LaAuOS (Cmme)

The starting structure is a calculated one from the Open Quantum Materials Database.

Method
VASP relaxed the cell in PBEsol, with PBE PAW potentials (O, S, La, Au), a 520 eV cutoff, Gaussian smearing of 0.1 eV. That geometry also served for G0W0@HSE06 (VASP). A copy was also relaxed with the machine-learned potential SevenNet-0 and r2SCAN (VASP).

Computing times, on virtual CPUs of a shared Intel Xeon server
Method | k-points | One run
PBEsol (VASP) | 10×10×5 | 1.8 min on 6 CPUs
r2SCAN (VASP) | 10×10×5 | 97 s on 12 CPUs
mBEEF (VASP) | 10×10×5 | 7.2 min on 2 CPUs
HSE06 (VASP) | 6×6×3 | 31 min on 16 CPUs
G0W0@HSE06 (VASP) | 4×4×2 | 46 min on 16 CPUs
evGW0@PBEsol (VASP) | 4×4×2 | 24 min on 16 CPUs
SevenNet-0 | n/a | under 1 s on 1 CPU
One run is the wall time to compute the 8-atom cell from scratch, at fixed geometry with those k-points, plus any analysis of its bands, orbitals and charges, which differs between methods.

The G0W0@HSE06 gap is rough, as its basis and k-mesh aren't fully converged. The formation energy's elemental references include the S8 molecule.

Structure
The crystal is orthorhombic (Cmme). Its primitive cell in extended XYZ format, in Å:
8
Lattice="2.897 -2.8966 0 2.897 2.8966 0 0 0 8.9498" pbc="T T T"
O 4.345 0 4.475
O 1.448 0 4.475
S 2.897 1.448 7.095
S 2.897 -1.448 1.855
La 2.897 1.448 3.276
La 2.897 -1.448 5.674
Au 1.448 -1.448 0
Au 1.448 1.448 0

La has 4 O at 2.37 Å.

Stability
At 0 K, SevenNet-0 finds no imaginary vibration in a supercell of 32 atoms.

Properties
Band gap (eV): PBEsol gives 0.77, G0W0@HSE06 gives 1.47, r2SCAN gives 1.25
Formation energy (eV/atom): PBEsol gives −2.058, SevenNet-0 gives −2.002, r2SCAN gives −2.253
Volume per atom (Å³): PBEsol gives 18.78, SevenNet-0 gives 19.59, r2SCAN gives 19.49
Bulk modulus (GPa): SevenNet-0 gives 73

In PBEsol the gap is indirect; the valence edge is mainly Au d and S p; the conduction edge is mainly Au p and La d. The self-consistent evGW0@PBEsol in the program VASP gives a band gap of 1.35 eV.